Relaxed structures: Ba2MgCd3Ge4

Biaxial strain was applied to Ba2MgCd3Ge4 in the (001) plane. Positive strain is tensile. Indices refer to the conventional cell of the ordered crystal (C222). On the tetragonal axes of the simpler crystal in which Cd and Mg aren't told apart, (001) is of the type {110}. The atoms and the rest of the lattice relaxed, so that the only stress is the imposed one.

Ba2MgCd3Ge4 (C222), relaxed in r2SCAN:
{"group": "C222", "cell": {"a": 6.637, "b": 11.306, "c": 6.645}, "sites": [["Ba", "4k", 0.25, 0.25, 0.7551], ["Cd", "2a", 0, 0, 0], ["Cd", "2b", 0, 0.5, 0], ["Cd", "2d", 0, 0, 0.5], ["Ge", "8l", 0.2445, 0.3636, 0.2557], ["Mg", "2c", 0, 0.5, 0.5]]}

Ba2MgCd3Ge4 (C222), relaxed in HSE06:
{"group": "C222", "cell": {"a": 6.641, "b": 11.335, "c": 6.648}, "sites": [["Ba", "4k", 0.25, 0.25, 0.7542], ["Cd", "2a", 0, 0, 0], ["Cd", "2b", 0, 0.5, 0], ["Cd", "2d", 0, 0, 0.5], ["Ge", "8l", 0.2445, 0.3632, 0.2553], ["Mg", "2c", 0, 0.5, 0.5]]}

Ba2MgCd3Ge4 (C222), -1% biaxial strain in the (001) plane, relaxed in r2SCAN:
{"group": "C222", "cell": {"a": 6.571, "b": 11.192, "c": 6.7}, "sites": [["Ba", "4k", 0.25, 0.25, 0.7452], ["Cd", "2b", 0, 0.5, 0], ["Cd", "2c", 0, 0.5, 0.5], ["Cd", "2d", 0, 0, 0.5], ["Ge", "8l", 0.2443, 0.1362, 0.2446], ["Mg", "2a", 0, 0, 0]]}

Ba2MgCd3Ge4 (C222), -1% biaxial strain in the (001) plane, relaxed in PBEsol:
{"group": "C222", "cell": {"a": 6.461, "b": 11.194, "c": 6.6}, "sites": [["Ba", "4k", 0.25, 0.25, 0.7456], ["Cd", "2b", 0, 0.5, 0], ["Cd", "2c", 0, 0.5, 0.5], ["Cd", "2d", 0, 0, 0.5], ["Ge", "8l", 0.2452, 0.1366, 0.2459], ["Mg", "2a", 0, 0, 0]]}

Ba2MgCd3Ge4 (C222), -1% biaxial strain in the (001) plane, relaxed in HSE06:
{"group": "C222", "cell": {"a": 6.575, "b": 11.22, "c": 6.701}, "sites": [["Ba", "4k", 0.25, 0.25, 0.7539], ["Cd", "2a", 0, 0, 0], ["Cd", "2b", 0, 0.5, 0], ["Cd", "2d", 0, 0, 0.5], ["Ge", "8l", 0.2444, 0.3634, 0.2549], ["Mg", "2c", 0, 0.5, 0.5]]}

Ba2MgCd3Ge4 (C222), -0.5% biaxial strain in the (001) plane, relaxed in r2SCAN:
{"group": "C222", "cell": {"a": 6.604, "b": 11.249, "c": 6.672}, "sites": [["Ba", "4k", 0.25, 0.25, 0.755], ["Cd", "2a", 0, 0, 0], ["Cd", "2b", 0, 0.5, 0], ["Cd", "2d", 0, 0, 0.5], ["Ge", "8l", 0.2444, 0.3637, 0.2555], ["Mg", "2c", 0, 0.5, 0.5]]}

Ba2MgCd3Ge4 (C222), -0.5% biaxial strain in the (001) plane, relaxed in PBEsol:
{"group": "C222", "cell": {"a": 6.493, "b": 11.25, "c": 6.572}, "sites": [["Ba", "4k", 0.25, 0.25, 0.7455], ["Cd", "2b", 0, 0.5, 0], ["Cd", "2c", 0, 0.5, 0.5], ["Cd", "2d", 0, 0, 0.5], ["Ge", "8l", 0.2453, 0.1368, 0.2458], ["Mg", "2a", 0, 0, 0]]}

Ba2MgCd3Ge4 (C222), -0.5% biaxial strain in the (001) plane, relaxed in HSE06:
{"group": "C222", "cell": {"a": 6.608, "b": 11.277, "c": 6.674}, "sites": [["Ba", "4k", 0.25, 0.25, 0.7541], ["Cd", "2a", 0, 0, 0], ["Cd", "2b", 0, 0.5, 0], ["Cd", "2d", 0, 0, 0.5], ["Ge", "8l", 0.2445, 0.3633, 0.2551], ["Mg", "2c", 0, 0.5, 0.5]]}

Ba2MgCd3Ge4 (C222), +0.5% biaxial strain in the (001) plane, relaxed in r2SCAN:
{"group": "C222", "cell": {"a": 6.67, "b": 11.362, "c": 6.618}, "sites": [["Ba", "4k", 0.25, 0.25, 0.7552], ["Cd", "2a", 0, 0, 0], ["Cd", "2b", 0, 0.5, 0], ["Cd", "2d", 0, 0, 0.5], ["Ge", "8l", 0.2446, 0.3635, 0.2559], ["Mg", "2c", 0, 0.5, 0.5]]}

Ba2MgCd3Ge4 (C222), +0.5% biaxial strain in the (001) plane, relaxed in PBEsol:
{"group": "C222", "cell": {"a": 6.558, "b": 11.363, "c": 6.517}, "sites": [["Ba", "4k", 0.25, 0.25, 0.7454], ["Cd", "2b", 0, 0.5, 0], ["Cd", "2c", 0, 0.5, 0.5], ["Cd", "2d", 0, 0, 0.5], ["Ge", "8l", 0.2455, 0.137, 0.2456], ["Mg", "2a", 0, 0, 0]]}

Ba2MgCd3Ge4 (C222), +0.5% biaxial strain in the (001) plane, relaxed in HSE06:
{"group": "C222", "cell": {"a": 6.674, "b": 11.39, "c": 6.622}, "sites": [["Ba", "4k", 0.25, 0.25, 0.7456], ["Cd", "2b", 0, 0.5, 0], ["Cd", "2c", 0, 0.5, 0.5], ["Cd", "2d", 0, 0, 0.5], ["Ge", "8l", 0.2446, 0.1369, 0.2444], ["Mg", "2a", 0, 0, 0]]}

Ba2MgCd3Ge4 (C222), +1% biaxial strain in the (001) plane, relaxed in r2SCAN:
{"group": "C222", "cell": {"a": 6.703, "b": 11.419, "c": 6.592}, "sites": [["Ba", "4k", 0.25, 0.25, 0.7553], ["Cd", "2a", 0, 0, 0], ["Cd", "2b", 0, 0.5, 0], ["Cd", "2d", 0, 0, 0.5], ["Ge", "8l", 0.2446, 0.3634, 0.2561], ["Mg", "2c", 0, 0.5, 0.5]]}

Ba2MgCd3Ge4 (C222), +1% biaxial strain in the (001) plane, relaxed in PBEsol:
{"group": "C222", "cell": {"a": 6.591, "b": 11.42, "c": 6.491}, "sites": [["Ba", "4k", 0.25, 0.25, 0.7453], ["Cd", "2b", 0, 0.5, 0], ["Cd", "2c", 0, 0.5, 0.5], ["Cd", "2d", 0, 0, 0.5], ["Ge", "8l", 0.2456, 0.1372, 0.2455], ["Mg", "2a", 0, 0, 0]]}

Ba2MgCd3Ge4 (C222), +1% biaxial strain in the (001) plane, relaxed in HSE06:
{"group": "C222", "cell": {"a": 6.708, "b": 11.447, "c": 6.597}, "sites": [["Ba", "4k", 0.25, 0.25, 0.7454], ["Cd", "2b", 0, 0.5, 0], ["Cd", "2c", 0, 0.5, 0.5], ["Cd", "2d", 0, 0, 0.5], ["Ge", "8l", 0.2447, 0.137, 0.2442], ["Mg", "2a", 0, 0, 0]]}

Ba2MgCd3Ge4 (C222), +1% biaxial strain in the (001) plane, other dimensions held, relaxed in r2SCAN:
{"group": "C222", "cell": {"a": 6.703, "b": 11.419, "c": 6.645}, "sites": [["Ba", "4k", 0.25, 0.25, 0.7554], ["Cd", "2a", 0, 0, 0], ["Cd", "2b", 0, 0.5, 0], ["Cd", "2d", 0, 0, 0.5], ["Ge", "8l", 0.2446, 0.3635, 0.2559], ["Mg", "2c", 0, 0.5, 0.5]]}

Ba2MgCd3Ge4 (C222), +1% biaxial strain in the (001) plane, other dimensions held, relaxed in PBEsol:
{"group": "C222", "cell": {"a": 6.591, "b": 11.42, "c": 6.544}, "sites": [["Ba", "4k", 0.25, 0.25, 0.7452], ["Cd", "2b", 0, 0.5, 0], ["Cd", "2c", 0, 0.5, 0.5], ["Cd", "2d", 0, 0, 0.5], ["Ge", "8l", 0.2456, 0.137, 0.2457], ["Mg", "2a", 0, 0, 0]]}

Ba2MgCd3Ge4 (C222), +1% biaxial strain in the (001) plane, other dimensions held, relaxed in HSE06:
{"group": "C222", "cell": {"a": 6.708, "b": 11.447, "c": 6.649}, "sites": [["Ba", "4k", 0.25, 0.25, 0.7454], ["Cd", "2b", 0, 0.5, 0], ["Cd", "2c", 0, 0.5, 0.5], ["Cd", "2d", 0, 0, 0.5], ["Ge", "8l", 0.2447, 0.1369, 0.2444], ["Mg", "2a", 0, 0, 0]]}
